Relaxed structures: Pd4Ni5

In Pd4Ni5, a fraction x of the Ni atoms was replaced by Pt. Every composition used one cell of 9 atoms with 5 of these sites, and the atoms and the lattice relaxed.

Pd4Ni5 (I4/mmm), spin-polarized, relaxed in r2SCAN:
{"group": "I4/mmm", "cell": {"a": 7.814, "c": 3.728}, "sites": [["Ni", "2a", 0, 0, 0], ["Ni", "8h", 0.16, 0.16, 0.5], ["Pd", "8i", 0, 0.3204, 0]]}

Pd4Ni5 (I4/mmm), spin-polarized, relaxed in HSE06:
{"group": "I4/mmm", "cell": {"a": 7.893, "c": 3.851}, "sites": [["Ni", "2a", 0, 0, 0], ["Ni", "8h", 0.1642, 0.1642, 0.5], ["Pd", "8i", 0, 0.323, 0]]}

Pd4Ni5 (I4/mmm), spin-polarized, relaxed in HISS:
{"group": "I4/mmm", "cell": {"a": 7.929, "c": 3.873}, "sites": [["Ni", "2a", 0, 0, 0], ["Ni", "8h", 0.1647, 0.1647, 0.5], ["Pd", "8i", 0, 0.3233, 0]]}

Pd4Ni4Pt (I4/mmm), spin-polarized, relaxed in HSE06:
{"group": "I4/mmm", "cell": {"a": 8.172, "c": 3.696}, "sites": [["Ni", "8h", 0.1673, 0.1673, 0.5], ["Pd", "8i", 0, 0.3275, 0], ["Pt", "2a", 0, 0, 0]]}

Pd4Ni4Pt (I4/mmm), spin-polarized, relaxed in HISS:
{"group": "I4/mmm", "cell": {"a": 8.06, "c": 3.843}, "sites": [["Ni", "8h", 0.1665, 0.1665, 0.5], ["Pd", "8i", 0, 0.3288, 0], ["Pt", "2a", 0, 0, 0]]}

Pd4Ni2Pt3 (Fmm2), spin-polarized, relaxed in r2SCAN (doubtful):
{"group": "Fmm2", "cell": {"a": 3.867, "b": 11.398, "c": 11.635}, "sites": [["Ni", "4a", 0, 0, 0.335], ["Ni", "4a", 0, 0, 0.9999], ["Pd", "8c", 0, 0.1595, 0.8361], ["Pd", "8c", 0, 0.1638, 0.1662], ["Pt", "4a", 0, 0, 0.6669], ["Pt", "8c", 0, 0.1594, 0.4968]]}

Pd4Ni2Pt3 (Fmm2), spin-polarized, relaxed in HSE06 (doubtful):
{"group": "Fmm2", "cell": {"a": 3.897, "b": 11.445, "c": 11.651}, "sites": [["Ni", "4a", 0, 0, 0.0004], ["Ni", "4a", 0, 0, 0.3349], ["Pd", "8c", 0, 0.1609, 0.8357], ["Pd", "8c", 0, 0.1639, 0.1661], ["Pt", "4a", 0, 0, 0.6667], ["Pt", "8c", 0, 0.1608, 0.4972]]}

Pd4Ni2Pt3 (Fmm2), spin-polarized, relaxed in HISS (doubtful):
{"group": "Fmm2", "cell": {"a": 3.897, "b": 11.447, "c": 11.638}, "sites": [["Ni", "4a", 0, 0, 0.001], ["Ni", "4a", 0, 0, 0.3345], ["Pd", "8c", 0, 0.1611, 0.8358], ["Pd", "8c", 0, 0.1642, 0.1661], ["Pt", "4a", 0, 0, 0.6664], ["Pt", "8c", 0, 0.1607, 0.4971]]}

Pd4NiPt4 (I4/mmm), spin-polarized, relaxed in r2SCAN (doubtful):
{"group": "I4/mmm", "cell": {"a": 8.27, "c": 3.871}, "sites": [["Ni", "2a", 0, 0, 0], ["Pd", "8i", 0, 0.3301, 0], ["Pt", "8h", 0.1628, 0.1628, 0.5]]}

Pd4NiPt4 (I4/mmm), spin-polarized, relaxed in HSE06 (doubtful):
{"group": "I4/mmm", "cell": {"a": 8.301, "c": 3.862}, "sites": [["Ni", "2a", 0, 0, 0], ["Pd", "8i", 0, 0.3308, 0], ["Pt", "8h", 0.1624, 0.1624, 0.5]]}

Pd4NiPt4 (I4/mmm), spin-polarized, relaxed in HISS (doubtful):
{"group": "I4/mmm", "cell": {"a": 8.3, "c": 3.854}, "sites": [["Ni", "2a", 0, 0, 0], ["Pd", "8i", 0, 0.3307, 0], ["Pt", "8h", 0.1622, 0.1622, 0.5]]}

Pd4Pt5 (I4/mmm), relaxed in r2SCAN:
{"group": "I4/mmm", "cell": {"a": 8.316, "c": 3.926}, "sites": [["Pd", "8i", 0, 0.3341, 0], ["Pt", "2a", 0, 0, 0], ["Pt", "8h", 0.1672, 0.1672, 0.5]]}

Pd4Pt5 (I4/mmm), relaxed in HSE06:
{"group": "I4/mmm", "cell": {"a": 8.214, "c": 3.996}, "sites": [["Pd", "8i", 0, 0.3346, 0], ["Pt", "2a", 0, 0, 0], ["Pt", "8h", 0.1676, 0.1676, 0.5]]}

Pd4Pt5 (I4/mmm), relaxed in HISS:
{"group": "I4/mmm", "cell": {"a": 8.134, "c": 4.055}, "sites": [["Pd", "8i", 0, 0.335, 0], ["Pt", "2a", 0, 0, 0], ["Pt", "8h", 0.1684, 0.1684, 0.5]]}
